Relaxed structures from a DFT study of P on O's site in ZrO2 (P21/c)

They can include metastable forms and reference structures, such as a clean host or a free molecule. Learned potentials proposed many of the starting structures, and made any amorphous part.

A periodic cell (O47PZr24, net moment 1 μB), relaxed in DD-RSH-CAM:
72
Lattice="6.0144 -5.2253 -5.2696 6.0144 5.2253 -5.2696 3.4302 0 10.5104" pbc="T T T"
O 8.558 0.905 -7.118
Zr 10.28 -0.198 -6.792
Zr 7.331 -2.801 -6.367
Zr 7.37 2.396 -6.386
O 9.036 -1.7 -6.058
O 10.781 1.365 -5.389
O 11.316 -1.288 -5.155
O 6.239 3.964 -5.151
O 6.226 -1.268 -5.14
O 8.088 -3.503 -4.43
O 8.059 1.771 -4.439
Zr 9.815 -2.389 -4.176
Zr 9.792 2.82 -4.141
Zr 12.125 0.224 -3.847
Zr 6.913 0.219 -3.748
O 8.625 -0.885 -3.452
O 5.393 -3.822 -2.799
O 10.494 1.289 -2.77
O 5.359 1.362 -2.779
O 10.946 -1.382 -2.537
O 5.742 -1.269 -2.533
O 5.814 3.867 -2.532
O 12.845 0.82 -1.892
O 7.629 0.793 -1.825
O 2.504 0.931 -1.849
Zr 9.405 -0.243 -1.567
Zr 14.565 -0.233 -1.59
Zr 4.189 -0.156 -1.54
Zr 6.302 -2.614 -1.06
Zr 6.544 2.374 -1.136
P 7.371 -4.854 -1.017
O 8.188 -1.791 -0.858
O 8.428 3.21 -0.932
O 3.029 -1.687 -0.785
O 4.937 1.298 -0.151
O 10.139 1.208 -0.139
O 10.517 -1.298 0.094
O 5.311 -1.193 0.114
O 12.437 1.685 0.741
O 7.235 1.768 0.785
O 7.09 -3.239 0.964
Zr 9 2.795 1.046
Zr 8.927 -2.386 1.075
Zr 0.901 0.19 1.477
Zr 6.092 0.25 1.499
Zr 11.226 0.198 1.506
O 12.944 -0.892 1.829
O 7.843 -0.78 1.763
O 7.807 4.308 1.778
O 2.658 -0.817 1.86
O 9.631 -3.877 2.451
O 4.51 1.3 2.499
O 9.677 1.344 2.468
O 5.053 -1.439 2.689
O 10.091 -1.346 2.738
O 10.115 3.884 2.726
O 6.81 0.877 3.413
Zr 3.653 -0.31 3.738
Zr 8.531 -0.208 3.7
Zr 5.679 -2.928 4.107
Zr 5.647 2.412 4.148
O 7.369 -1.752 4.407
O 7.359 3.5 4.444
O 9.227 -3.962 5.081
O 4.125 1.249 5.119
O 9.226 1.27 5.088
O 4.592 -1.291 5.369
O 6.409 1.73 6.042
Zr 8.081 -2.38 6.325
Zr 8.105 2.833 6.338
Zr 5.199 0.238 6.77
O 6.886 -0.882 7.077

A periodic cell (O47PZr24, charge -1), relaxed in DD-RSH-CAM:
72
Lattice="6.0144 -5.2253 -5.2696 6.0144 5.2253 -5.2696 3.4302 0 10.5104" pbc="T T T"
O 8.573 0.9 -7.116
Zr 10.343 -0.185 -6.823
Zr 7.348 -2.805 -6.363
Zr 7.388 2.395 -6.385
O 9.05 -1.692 -6.064
O 10.797 1.375 -5.379
O 11.328 -1.277 -5.154
O 6.239 3.955 -5.168
O 6.231 -1.264 -5.144
O 8.096 -3.501 -4.449
O 8.068 1.769 -4.44
Zr 9.818 -2.376 -4.187
Zr 9.813 2.825 -4.144
Zr 12.149 0.258 -3.863
Zr 6.914 0.218 -3.747
O 8.622 -0.892 -3.436
O 5.32 -3.83 -2.833
O 5.353 1.307 -2.796
O 10.5 1.299 -2.768
O 5.728 3.753 -2.608
O 10.947 -1.372 -2.537
O 5.763 -1.29 -2.531
O 12.836 0.809 -1.873
O 2.518 0.928 -1.851
O 7.636 0.813 -1.826
Zr 9.417 -0.231 -1.562
Zr 14.57 -0.228 -1.581
Zr 4.213 -0.155 -1.546
P 7.301 -4.837 -1.191
Zr 6.563 2.409 -1.14
Zr 6.347 -2.612 -1.037
O 8.479 3.168 -0.922
O 3.045 -1.694 -0.8
O 8.191 -1.736 -0.813
O 4.953 1.317 -0.162
O 10.146 1.204 -0.133
O 10.528 -1.297 0.096
O 5.31 -1.169 0.129
O 12.421 1.712 0.739
O 7.229 1.798 0.8
O 7.066 -3.185 1.046
Zr 8.922 -2.38 1.09
Zr 9.01 2.796 1.051
Zr 0.912 0.177 1.506
Zr 11.243 0.2 1.51
Zr 6.087 0.263 1.506
O 7.832 4.349 1.749
O 12.932 -0.887 1.797
O 2.678 -0.824 1.825
O 7.854 -0.746 1.765
O 9.64 -3.878 2.458
O 4.509 1.314 2.497
O 9.684 1.349 2.476
O 5.043 -1.418 2.701
O 10.088 -1.348 2.737
O 10.122 3.884 2.725
O 6.81 0.882 3.42
Zr 3.586 -0.298 3.747
Zr 8.534 -0.204 3.697
Zr 5.674 -2.91 4.1
Zr 5.631 2.413 4.146
O 7.372 -1.75 4.39
O 7.358 3.489 4.418
O 9.222 -3.953 5.071
O 4.114 1.259 5.128
O 9.232 1.267 5.085
O 4.592 -1.276 5.374
O 6.398 1.724 6.034
Zr 8.086 -2.384 6.321
Zr 8.104 2.812 6.317
Zr 5.199 0.236 6.769
O 6.896 -0.879 7.07

A periodic cell (O47PZr24, charge +4, atomic moments summing to 0.7 μB), relaxed in r2SCAN:
72
Lattice="6.0144 -5.2253 -5.2696 6.0144 5.2253 -5.2696 3.4302 0 10.5104" pbc="T T T"
O 8.566 0.886 -7.096
Zr 10.249 -0.214 -6.821
Zr 7.356 -2.819 -6.358
Zr 7.354 2.372 -6.354
O 9.097 -1.774 -6.08
O 10.832 1.307 -5.355
O 11.406 -1.199 -5.198
O 6.282 3.97 -5.151
O 6.264 -1.296 -5.138
O 8.067 1.763 -4.428
O 8.111 -3.53 -4.325
Zr 9.803 -2.376 -4.167
Zr 9.791 2.853 -4.16
Zr 6.912 0.191 -3.759
Zr 11.879 0.327 -3.728
O 8.661 -0.84 -3.46
O 5.276 1.283 -2.794
O 5.476 -3.912 -2.702
O 10.428 1.39 -2.69
O 10.986 -1.304 -2.556
O 5.827 3.817 -2.554
O 5.782 -1.347 -2.525
O 12.843 0.757 -1.903
O 2.47 0.865 -1.84
O 7.644 0.874 -1.793
Zr 4.181 -0.246 -1.561
Zr 9.371 -0.259 -1.527
Zr 14.629 -0.143 -1.482
O 7.512 -4.719 -1.315
Zr 6.306 2.259 -1.196
Zr 6.405 -2.734 -1.029
O 8.249 -1.894 -0.92
O 2.987 -1.674 -0.73
P 7.64 4.378 -0.51
O 10.069 1.244 -0.105
O 4.885 1.255 -0.128
O 10.549 -1.294 0.069
O 5.375 -1.245 0.065
O 7.294 1.869 0.725
O 12.438 1.661 0.757
O 7.09 -3.311 0.933
Zr 8.959 -2.445 1.083
Zr 9.139 2.627 1.124
O 7.821 4.55 1.056
Zr 6.188 0.239 1.448
Zr 0.897 0.133 1.528
Zr 11.249 0.13 1.505
O 7.921 -0.763 1.69
O 12.979 -0.895 1.772
O 2.645 -0.898 2.052
O 9.59 -3.916 2.493
O 9.688 1.295 2.524
O 4.565 1.387 2.472
O 5.15 -1.364 2.655
O 10.139 -1.39 2.731
O 9.969 3.863 2.68
O 6.801 0.823 3.411
Zr 3.832 -0.158 3.624
Zr 8.553 -0.244 3.721
Zr 5.689 2.455 4.135
Zr 5.717 -2.895 4.152
O 7.441 3.457 4.315
O 7.413 -1.802 4.406
O 9.216 1.248 5.109
O 4.098 1.253 5.136
O 9.233 -3.977 5.165
O 4.527 -1.354 5.284
O 6.395 1.732 6.036
Zr 8.119 2.787 6.309
Zr 8.128 -2.42 6.37
Zr 5.191 0.221 6.768
O 6.843 -0.967 7.078
